Relaxed structures: CsNa2As

In CsNa2As, every As atom was replaced by P, Sb or Bi. Each began in the structure of CsNa2As, and the atoms and the lattice relaxed within its symmetry.

CsNa2As (R-3m), relaxed in MS-PBEl (VASP):
{"group": "R-3m", "cell": {"a": 5.122, "c": 19.319}, "sites": [["As", "3b", 0, 0, 0.5], ["Cs", "3a", 0, 0, 0], ["Na", "6c", 0, 0, 0.1937]]}

CsNa2As (R-3m), relaxed in LDA (SIESTA):
{"group": "R-3m", "cell": {"a": 4.943, "c": 17.294}, "sites": [["As", "3b", 0, 0, 0.5], ["Cs", "3a", 0, 0, 0], ["Na", "6c", 0, 0, 0.2012]]}

CsNa2P (R-3m), relaxed in HSE06 (VASP):
{"group": "R-3m", "cell": {"a": 4.941, "c": 18.508}, "sites": [["Cs", "3a", 0, 0, 0], ["Na", "6c", 0, 0, 0.1943], ["P", "3b", 0, 0, 0.5]]}

CsNa2P (R-3m), relaxed in r2SCAN (VASP):
{"group": "R-3m", "cell": {"a": 4.932, "c": 18.473}, "sites": [["Cs", "3a", 0, 0, 0], ["Na", "6c", 0, 0, 0.1943], ["P", "3b", 0, 0, 0.5]]}

CsNa2P (R-3m), relaxed in LDA (SIESTA):
{"group": "R-3m", "cell": {"a": 4.833, "c": 17.179}, "sites": [["Cs", "3a", 0, 0, 0], ["Na", "6c", 0, 0, 0.2], ["P", "3b", 0, 0, 0.5]]}

CsNa2Sb (R-3m), relaxed in HSE06 (VASP):
{"group": "R-3m", "cell": {"a": 5.36, "c": 18.919}, "sites": [["Cs", "3a", 0, 0, 0], ["Na", "6c", 0, 0, 0.1978], ["Sb", "3b", 0, 0, 0.5]]}

CsNa2Sb (R-3m), relaxed in r2SCAN (VASP):
{"group": "R-3m", "cell": {"a": 5.357, "c": 18.839}, "sites": [["Cs", "3a", 0, 0, 0], ["Na", "6c", 0, 0, 0.1978], ["Sb", "3b", 0, 0, 0.5]]}

CsNa2Sb (R-3m), relaxed in LDA (SIESTA) (doubtful: it relaxed to a cell whose proportions differ from the given one's by over 8%):
{"group": "R-3m", "cell": {"a": 5.243, "c": 16.922}, "sites": [["Cs", "3a", 0, 0, 0], ["Na", "6c", 0, 0, 0.2088], ["Sb", "3b", 0, 0, 0.5]]}

CsNa2Bi (R-3m), relaxed in HSE06 (VASP):
{"group": "R-3m", "cell": {"a": 5.459, "c": 19.187}, "sites": [["Bi", "3b", 0, 0, 0.5], ["Cs", "3a", 0, 0, 0], ["Na", "6c", 0, 0, 0.1983]]}

CsNa2Bi (R-3m), relaxed in MS-PBEl (VASP):
{"group": "R-3m", "cell": {"a": 5.527, "c": 19.869}, "sites": [["Bi", "3b", 0, 0, 0.5], ["Cs", "3a", 0, 0, 0], ["Na", "6c", 0, 0, 0.1973]]}

CsNa2Bi (R-3m), relaxed in LDA (SIESTA) (doubtful: it relaxed to a cell whose proportions differ from the given one's by over 8%):
{"group": "R-3m", "cell": {"a": 5.345, "c": 16.904}, "sites": [["Bi", "3b", 0, 0, 0.5], ["Cs", "3a", 0, 0, 0], ["Na", "6c", 0, 0, 0.2115]]}

CsNa2P (R-3m), held on the lattice of CsNa2As, relaxed in HSE06 (VASP):
{"group": "R-3m", "cell": {"a": 5.061, "c": 18.705}, "sites": [["Cs", "3a", 0, 0, 0], ["Na", "6c", 0, 0, 0.1926], ["P", "3b", 0, 0, 0.5]]}

CsNa2P (R-3m), held on the lattice of CsNa2As, relaxed in r2SCAN (VASP):
{"group": "R-3m", "cell": {"a": 5.051, "c": 18.636}, "sites": [["Cs", "3a", 0, 0, 0], ["Na", "6c", 0, 0, 0.1937], ["P", "3b", 0, 0, 0.5]]}

CsNa2P (R-3m), held on the lattice of CsNa2As, relaxed in MS-PBEl (VASP):
{"group": "R-3m", "cell": {"a": 5.118, "c": 19.294}, "sites": [["Cs", "3a", 0, 0, 0], ["Na", "6c", 0, 0, 0.1917], ["P", "3b", 0, 0, 0.5]]}

CsNa2P (R-3m), held on the lattice of CsNa2As, relaxed in LDA (SIESTA):
{"group": "R-3m", "cell": {"a": 4.943, "c": 17.297}, "sites": [["Cs", "3a", 0, 0, 0], ["Na", "6c", 0, 0, 0.1987], ["P", "3b", 0, 0, 0.5]]}
